Relaxed structures: TiSe2

In a sheet of TiSe2, every Se atom was replaced by S or Te. Each began in the structure of TiSe2, and the atoms and the in-plane lattice relaxed within its symmetry.

A sheet of TiS2, held on the lattice of TiSe2, relaxed in PBE (VASP):
3
Lattice="3.5379 0 0 -1.7689 3.0639 0 0 0 16.1089" pbc="T T F"
S 0 2.043 6.687
Ti 0 0 8.054
S 1.769 1.021 9.422
